Relaxed structures: Cu4Zn8Sn

In Cu4Zn8Sn, one Zn atom in 16 (14-fold site) was replaced by Al, Cd or Hg. All runs used one cell of 26 atoms, in which the atoms and the lattice relaxed.

Cu4Zn8Sn (C2/m), relaxed in r2SCAN+SOC:
{"group": "C2/m", "cell": {"a": 9.99, "b": 8.62, "c": 5.018, "beta": 120.15}, "sites": [["Cu", "4e", 0.25, 0.25, 0], ["Cu", "4f", 0.25, 0.25, 0.5], ["Sn", "2a", 0, 0, 0], ["Zn", "4g", 0, 0.347, 0], ["Zn", "4h", 0, 0.2252, 0.5], ["Zn", "4i", 0.1528, 0.5, 0.6529], ["Zn", "4i", 0.2253, 0, 0.7249]]}

Cu4Zn8Sn (C2/m), relaxed in HISS:
{"group": "C2/m", "cell": {"a": 10.085, "b": 8.689, "c": 5.112, "beta": 120.37}, "sites": [["Cu", "4e", 0.25, 0.25, 0], ["Cu", "4f", 0.25, 0.25, 0.5], ["Sn", "2a", 0, 0, 0], ["Zn", "4g", 0, 0.3466, 0], ["Zn", "4h", 0, 0.2236, 0.5], ["Zn", "4i", 0.1531, 0.5, 0.654], ["Zn", "4i", 0.2237, 0, 0.7233]]}

Cu4Zn8Sn (C2/m), relaxed in HSE06:
{"group": "C2/m", "cell": {"a": 10.126, "b": 8.742, "c": 5.113, "beta": 120.18}, "sites": [["Cu", "4e", 0.25, 0.25, 0], ["Cu", "4f", 0.25, 0.25, 0.5], ["Sn", "2a", 0, 0, 0], ["Zn", "4g", 0, 0.3465, 0], ["Zn", "4h", 0, 0.2233, 0.5], ["Zn", "4i", 0.1533, 0.5, 0.6546], ["Zn", "4i", 0.2234, 0, 0.7228]]}

Al substituting for Zn (14-fold site) in Cu4Zn8Sn (C2/m), 1 in 16, relaxed in r2SCAN:
26
Lattice="-4.3434 4.3094 2.5244 4.3434 4.3094 2.5244 -4.3434 4.2804 -7.5231" pbc="T T T"
Zn -2.377 4.292 -5.006
Zn -4.324 6.208 -5.01
Cu -6.506 6.455 -3.75
Cu -2.153 6.452 -3.752
Cu -6.491 10.742 -3.736
Sn -4.325 4.295 -2.499
Zn -1.308 4.295 -2.499
Zn 0.008 6.657 -2.483
Zn -4.336 7.287 -2.501
Zn -1.97 8.6 -2.483
Zn -4.324 9.917 -2.476
Cu -2.153 2.138 -1.247
Cu -2.166 6.446 -1.239
Cu -6.509 6.453 -1.235
Zn 0.019 2.982 0.002
Zn -2.377 4.298 0.007
Zn 0.007 5.613 0.027
Zn -4.335 6.242 0.009
Zn -3.004 8.604 0.025
Cu -2.147 2.158 1.261
Cu -2.163 6.445 1.276
Al -1.359 4.309 2.524
Zn 1.251 4.309 2.524
Sn 4.184 4.309 2.524
Zn 0.02 6.692 2.536
Zn -1.97 8.608 2.533

Al substituting for Zn (14-fold site) in Cu4Zn8Sn (C2/m), 1 in 16, relaxed in PBEsol:
26
Lattice="-4.3175 4.2906 2.508 4.3175 4.2906 2.508 -4.3175 4.2751 -7.4971" pbc="T T T"
Zn -2.377 4.281 -4.986
Zn -4.3 6.18 -4.995
Cu -6.469 6.436 -3.743
Cu -2.145 6.432 -3.743
Cu -6.457 10.706 -3.735
Sn -4.31 4.283 -2.495
Zn -1.308 4.283 -2.495
Zn 0.006 6.646 -2.483
Zn -4.311 7.263 -2.489
Zn -1.949 8.573 -2.486
Zn -4.303 9.883 -2.481
Cu -2.145 2.134 -1.246
Cu -6.472 6.428 -1.239
Cu -2.154 6.428 -1.242
Zn 0.015 2.974 0
Zn -2.377 4.284 -0.003
Zn 0.006 5.593 0.008
Zn -4.312 6.21 0.002
Zn -2.992 8.573 0.013
Cu -2.14 2.151 1.254
Cu -2.151 6.42 1.262
Al -1.34 4.291 2.508
Zn 1.266 4.291 2.508
Sn 4.204 4.291 2.508
Zn 0.017 6.676 2.514
Zn -1.949 8.574 2.512

Al substituting for Zn (14-fold site) in Cu4Zn8Sn (C2/m), 1 in 16, relaxed in r2SCAN+SOC:
26
Lattice="-4.3432 4.3085 2.5246 4.3432 4.3085 2.5246 -4.3432 4.2785 -7.5221" pbc="T T T"
Zn -2.376 4.29 -5.006
Zn -4.323 6.206 -5.009
Cu -2.152 6.449 -3.751
Cu -6.505 6.452 -3.749
Cu -6.49 10.738 -3.734
Sn -4.326 4.293 -2.499
Zn -1.309 4.293 -2.499
Zn 0.009 6.655 -2.482
Zn -4.336 7.284 -2.5
Zn -1.97 8.598 -2.482
Zn -4.323 9.915 -2.474
Cu -2.152 2.137 -1.247
Cu -2.166 6.444 -1.239
Cu -6.509 6.451 -1.234
Zn 0.02 2.981 0.001
Zn -2.376 4.297 0.008
Zn 0.008 5.611 0.027
Zn -4.334 6.24 0.009
Zn -3.004 8.602 0.026
Cu -2.146 2.157 1.261
Cu -2.162 6.443 1.276
Al -1.359 4.308 2.525
Zn 1.248 4.308 2.525
Sn 4.176 4.308 2.525
Zn 0.02 6.69 2.536
Zn -1.97 8.606 2.534

Al substituting for Zn (14-fold site) in Cu4Zn8Sn (C2/m), 1 in 16, relaxed in HISS:
26
Lattice="-4.3796 4.3366 2.5666 4.3796 4.3366 2.5666 -4.3796 4.3119 -7.6564" pbc="T T T"
Zn -2.41 4.322 -5.102
Zn -4.365 6.245 -5.101
Cu -2.186 2.16 -3.827
Cu -6.562 6.501 -3.82
Cu -2.178 6.493 -3.819
Cu -6.55 10.81 -3.807
Sn -4.363 4.324 -2.545
Zn -1.325 4.324 -2.545
Zn 0.005 6.725 -2.532
Zn -4.373 7.332 -2.542
Zn -1.97 8.66 -2.536
Zn -4.364 9.988 -2.517
Cu -2.178 2.156 -1.271
Cu -2.186 6.489 -1.263
Zn 0.015 2.997 -0.006
Zn -2.41 4.326 0.012
Zn 0.007 5.653 0.019
Zn -4.375 6.261 0.009
Zn -3.026 8.661 0.022
Cu -2.17 2.175 1.284
Cu -2.182 6.484 1.296
Al -1.356 4.337 2.567
Zn 1.271 4.337 2.567
Sn 4.251 4.337 2.567
Zn 0.014 6.74 2.578
Zn -1.97 8.662 2.579

Al substituting for Zn (14-fold site) in Cu4Zn8Sn (C2/m), 1 in 16, relaxed in HSE06:
26
Lattice="-4.4006 4.3609 2.5693 4.4006 4.3609 2.5693 -4.4006 4.3392 -7.67" pbc="T T T"
Zn -2.423 4.348 -5.109
Zn -4.387 6.279 -5.11
Cu -6.594 6.542 -3.829
Cu -2.188 6.532 -3.828
Cu -6.583 10.871 -3.818
Sn -4.387 4.35 -2.55
Zn -1.336 4.35 -2.55
Zn 0.005 6.763 -2.538
Zn -4.393 7.374 -2.546
Zn -1.978 8.711 -2.543
Zn -4.386 10.047 -2.527
Cu -2.188 2.168 -1.273
Cu -6.596 6.533 -1.265
Cu -2.196 6.528 -1.267
Zn 0.015 3.014 -0.004
Zn -2.423 4.352 0.008
Zn 0.008 5.687 0.015
Zn -4.396 6.298 0.006
Zn -3.038 8.711 0.019
Cu -2.183 2.19 1.286
Cu -2.193 6.519 1.298
Al -1.367 4.361 2.569
Zn 1.28 4.361 2.569
Sn 4.283 4.361 2.569
Zn 0.014 6.782 2.579
Zn -1.978 8.71 2.581

Cd substituting for Zn (14-fold site) in Cu4Zn8Sn (C2/m), 1 in 16, relaxed in r2SCAN:
26
Lattice="-4.3413 4.3705 2.5106 4.3413 4.3705 2.5106 -4.3413 4.3615 -7.5162" pbc="T T T"
Zn -2.405 4.352 -4.969
Zn -4.322 6.235 -5.017
Cu -2.159 10.863 -3.771
Cu -2.171 6.54 -3.749
Zn -1.343 4.366 -2.503
Zn -0.002 6.765 -2.501
Zn -4.351 7.385 -2.491
Zn -1.979 8.708 -2.493
Zn -4.338 10.069 -2.484
Cu -2.171 2.192 -1.257
Cu -2.178 6.552 -1.255
Cu 2.163 6.551 -1.24
Cu -2.164 10.853 -1.221
Zn 0.004 3.033 -0.011
Zn -2.405 4.38 -0.036
Zn -0.01 5.717 -0.004
Zn -4.343 6.338 0.006
Zn -3.045 8.736 0.008
Sn -0.039 8.736 0.008
Cu -2.164 6.62 1.236
Cu 2.183 2.239 1.276
Cd -1.272 4.37 2.511
Zn 1.434 4.37 2.511
Sn 4.303 4.37 2.511
Zn 0.019 6.867 2.522
Zn -1.979 8.765 2.509

Cd substituting for Zn (14-fold site) in Cu4Zn8Sn (C2/m), 1 in 16, relaxed in PBEsol:
26
Lattice="-4.3195 4.3468 2.4973 4.3195 4.3468 2.4973 -4.3195 4.341 -7.4819" pbc="T T T"
Zn -2.401 4.33 -4.952
Zn -4.307 6.196 -4.994
Cu -2.156 10.815 -3.753
Cu -2.164 6.505 -3.733
Zn -1.336 4.344 -2.492
Zn -0.005 6.742 -2.491
Zn -4.329 7.347 -2.482
Zn -1.958 8.665 -2.485
Zn -4.32 10.019 -2.477
Cu -2.164 2.183 -1.252
Cu -2.169 6.518 -1.25
Cu 2.15 6.517 -1.237
Cu -2.159 10.803 -1.221
Zn -0.001 3.015 -0.011
Zn -2.401 4.358 -0.033
Zn -0.01 5.687 -0.005
Zn -4.325 6.293 0.003
Zn -3.026 8.691 0.005
Sn -0.032 8.691 0.005
Cu -2.159 6.579 1.231
Cu 2.164 2.22 1.266
Cd -1.25 4.347 2.497
Zn 1.439 4.347 2.497
Sn 4.308 4.347 2.497
Zn 0.013 6.839 2.506
Zn -1.958 8.716 2.495

Cd substituting for Zn (14-fold site) in Cu4Zn8Sn (C2/m), 1 in 16, relaxed in r2SCAN+SOC:
26
Lattice="-4.3409 4.3699 2.5105 4.3409 4.3699 2.5105 -4.3409 4.3606 -7.5154" pbc="T T T"
Zn -2.404 4.351 -4.969
Zn -4.322 6.234 -5.016
Cu -2.158 10.861 -3.771
Cu -2.17 6.539 -3.748
Zn -1.343 4.365 -2.502
Zn -0.001 6.764 -2.501
Zn -4.35 7.383 -2.491
Zn -1.979 8.707 -2.493
Zn -4.337 10.069 -2.484
Cu -2.17 2.192 -1.257
Cu -2.177 6.551 -1.255
Cu 2.163 6.549 -1.24
Cu -2.163 10.851 -1.22
Zn 0.004 3.032 -0.01
Zn -2.404 4.379 -0.036
Zn -0.009 5.717 -0.004
Zn -4.342 6.336 0.006
Zn -3.044 8.735 0.008
Sn -0.04 8.735 0.008
Cu -2.163 6.619 1.236
Cu 2.183 2.239 1.276
Cd -1.274 4.37 2.511
Zn 1.431 4.37 2.511
Sn 4.3 4.37 2.511
Zn 0.019 6.866 2.521
Zn -1.979 8.763 2.509

Cd substituting for Zn (14-fold site) in Cu4Zn8Sn (C2/m), 1 in 16, relaxed in HISS:
26
Lattice="-4.3818 4.409 2.5732 4.3818 4.409 2.5732 -4.3818 4.3567 -7.6283" pbc="T T T"
Zn -4.366 6.249 -5.08
Zn -2.436 4.36 -5.043
Cu -2.192 6.564 -3.785
Cu -2.182 10.923 -3.79
Zn -1.355 4.383 -2.528
Zn -0.003 6.817 -2.509
Zn -4.39 7.42 -2.522
Zn -1.978 8.755 -2.502
Zn -4.378 10.121 -2.462
Cu -2.192 2.201 -1.27
Cu -2.2 6.587 -1.249
Cu 2.181 6.588 -1.233
Cu -2.186 10.92 -1.195
Zn 0.004 3.054 -0.019
Zn -2.436 4.406 -0.012
Zn -0.008 5.754 0.04
Zn -4.385 6.358 0.028
Zn -3.064 8.792 0.046
Sn -0.026 8.792 0.046
Cu 2.2 2.251 1.308
Cu -2.186 6.663 1.287
Cd -1.294 4.409 2.573
Zn 1.437 4.409 2.573
Sn 4.344 4.409 2.573
Zn 0.016 6.926 2.598
Zn -1.978 8.828 2.593

Cd substituting for Zn (14-fold site) in Cu4Zn8Sn (C2/m), 1 in 16, relaxed in HSE06:
26
Lattice="-4.4065 4.4323 2.5667 4.4065 4.4323 2.5667 -4.4065 4.3952 -7.6354" pbc="T T T"
Zn -4.392 6.296 -5.088
Zn -2.454 4.394 -5.05
Cu -2.205 6.611 -3.795
Cu -2.196 10.997 -3.805
Zn -1.362 4.414 -2.534
Zn -0.004 6.864 -2.522
Zn -4.415 7.468 -2.526
Zn -1.986 8.814 -2.514
Zn -4.404 10.191 -2.487
Cu -2.205 2.217 -1.273
Cu -2.212 6.63 -1.258
Cu 2.194 6.63 -1.244
Cu -2.201 10.992 -1.213
Zn 0.003 3.069 -0.015
Zn -2.454 4.433 -0.019
Zn -0.008 5.791 0.024
Zn -4.41 6.396 0.02
Zn -3.079 8.846 0.032
Sn -0.027 8.846 0.032
Cu 2.21 2.263 1.303
Cu -2.201 6.7 1.278
Cd -1.298 4.432 2.567
Zn 1.449 4.432 2.567
Sn 4.375 4.432 2.567
Zn 0.014 6.964 2.586
Zn -1.986 8.878 2.579

Hg substituting for Zn (14-fold site) in Cu4Zn8Sn (C2/m), 1 in 16, relaxed in r2SCAN:
26
Lattice="-4.3358 4.3591 2.5255 4.3358 4.3591 2.5255 -4.3358 4.3529 -7.5655" pbc="T T T"
Zn -4.313 6.208 -5.055
Zn -2.383 4.343 -4.994
Cu -2.16 2.179 -3.775
Cu -2.165 6.529 -3.776
Cu -2.152 10.813 -3.809
Zn -1.331 4.356 -2.52
Zn 0.01 6.765 -2.524
Zn -4.331 7.359 -2.485
Zn -1.981 8.685 -2.516
Zn -4.319 10.06 -2.48
Cu -2.165 2.183 -1.264
Cu -2.16 6.533 -1.265
Cu -2.141 10.806 -1.218
Zn 0.017 3.011 -0.034
Zn -2.383 4.369 -0.046
Zn 0.005 5.712 -0.029
Zn -4.325 6.306 0.009
Zn -3.037 8.715 0.005
Sn -0.043 8.715 0.005
Cu -2.141 6.624 1.229
Cu 2.184 2.258 1.295
Hg -1.332 4.359 2.525
Zn 1.361 4.359 2.525
Sn 4.22 4.359 2.525
Zn 0.023 6.863 2.54
Zn -1.981 8.745 2.527

Hg substituting for Zn (14-fold site) in Cu4Zn8Sn (C2/m), 1 in 16, relaxed in PBEsol:
26
Lattice="-4.3187 4.3428 2.5061 4.3187 4.3428 2.5061 -4.3187 4.3372 -7.5084" pbc="T T T"
Zn -2.392 4.326 -4.964
Zn -4.303 6.179 -5.014
Cu -2.156 10.789 -3.773
Cu -2.159 2.17 -3.748
Cu -2.162 6.5 -3.747
Zn -1.33 4.34 -2.501
Zn 0.002 6.746 -2.502
Zn -4.318 7.334 -2.474
Zn -1.961 8.655 -2.497
Zn -4.312 10.019 -2.468
Cu -2.162 2.18 -1.255
Cu -2.159 6.51 -1.254
Cu -2.148 10.777 -1.217
Zn 0.006 3.004 -0.028
Zn -2.392 4.354 -0.039
Zn 0 5.688 -0.022
Zn -4.317 6.277 0.006
Zn -3.025 8.683 0.005
Sn -0.034 8.683 0.005
Cu -2.148 6.588 1.227
Cu 2.162 2.234 1.277
Hg -1.28 4.343 2.506
Zn 1.398 4.343 2.506
Sn 4.267 4.343 2.506
Zn 0.015 6.844 2.518
Zn -1.961 8.711 2.507

Hg substituting for Zn (14-fold site) in Cu4Zn8Sn (C2/m), 1 in 16, relaxed in r2SCAN+SOC:
26
Lattice="-4.3354 4.3548 2.525 4.3354 4.3548 2.525 -4.3354 4.3498 -7.5662" pbc="T T T"
Zn -4.313 6.208 -5.055
Zn -2.381 4.341 -4.999
Cu -2.159 2.178 -3.776
Cu -2.165 6.523 -3.777
Cu -2.152 10.806 -3.81
Zn -1.331 4.352 -2.521
Zn 0.01 6.758 -2.525
Zn -4.329 7.353 -2.486
Zn -1.979 8.678 -2.517
Zn -4.318 10.051 -2.482
Cu -2.165 2.182 -1.264
Cu -2.159 6.527 -1.265
Cu -2.141 10.8 -1.221
Zn 0.017 3.008 -0.034
Zn -2.381 4.364 -0.042
Zn 0.006 5.707 -0.03
Zn -4.325 6.301 0.008
Zn -3.035 8.707 0.004
Sn -0.043 8.707 0.004
Cu -2.141 6.615 1.229
Cu 2.183 2.253 1.294
Hg -1.335 4.355 2.525
Zn 1.353 4.355 2.525
Sn 4.219 4.355 2.525
Zn 0.023 6.851 2.538
Zn -1.979 8.736 2.526

Hg substituting for Zn (14-fold site) in Cu4Zn8Sn (C2/m), 1 in 16, relaxed in HISS:
26
Lattice="-4.3819 4.399 2.5762 4.3819 4.399 2.5762 -4.3819 4.3572 -7.656" pbc="T T T"
Zn -2.423 4.358 -5.064
Zn -4.366 6.231 -5.103
Cu -2.19 2.181 -3.822
Cu -2.191 6.559 -3.806
Cu -2.184 10.896 -3.818
Zn -1.349 4.378 -2.54
Zn 0.002 6.819 -2.528
Zn -4.379 7.405 -2.513
Zn -1.981 8.742 -2.523
Zn -4.37 10.115 -2.465
Cu -2.191 2.197 -1.274
Cu -2.19 6.575 -1.258
Cu -2.178 10.892 -1.204
Zn 0.012 3.04 -0.039
Zn -2.423 4.399 -0.016
Zn 0.003 5.75 0.01
Zn -4.38 6.336 0.024
Zn -3.063 8.777 0.036
Sn -0.035 8.777 0.036
Cu 2.197 2.26 1.315
Cu -2.178 6.662 1.276
Hg -1.316 4.399 2.576
Zn 1.392 4.399 2.576
Sn 4.307 4.399 2.576
Zn 0.016 6.924 2.6
Zn -1.981 8.812 2.595

Hg substituting for Zn (14-fold site) in Cu4Zn8Sn (C2/m), 1 in 16, relaxed in HSE06:
26
Lattice="-4.4063 4.4232 2.5726 4.4063 4.4232 2.5726 -4.4063 4.3916 -7.663" pbc="T T T"
Zn -2.44 4.389 -5.069
Zn -4.391 6.274 -5.11
Cu -2.201 2.198 -3.826
Cu -2.203 6.603 -3.814
Cu -2.199 10.967 -3.829
Zn -1.358 4.407 -2.545
Zn 0.002 6.864 -2.536
Zn -4.403 7.45 -2.519
Zn -1.99 8.798 -2.531
Zn -4.397 10.184 -2.484
Cu -2.203 2.212 -1.276
Cu -2.201 6.617 -1.264
Cu -2.193 10.961 -1.216
Zn 0.01 3.054 -0.034
Zn -2.44 4.426 -0.022
Zn 0.003 5.788 0.001
Zn -4.404 6.374 0.019
Zn -3.079 8.831 0.027
Sn -0.036 8.831 0.027
Cu 2.207 2.271 1.311
Cu -2.193 6.7 1.271
Hg -1.318 4.423 2.573
Zn 1.407 4.423 2.573
Sn 4.341 4.423 2.573
Zn 0.015 6.964 2.592
Zn -1.99 8.863 2.586
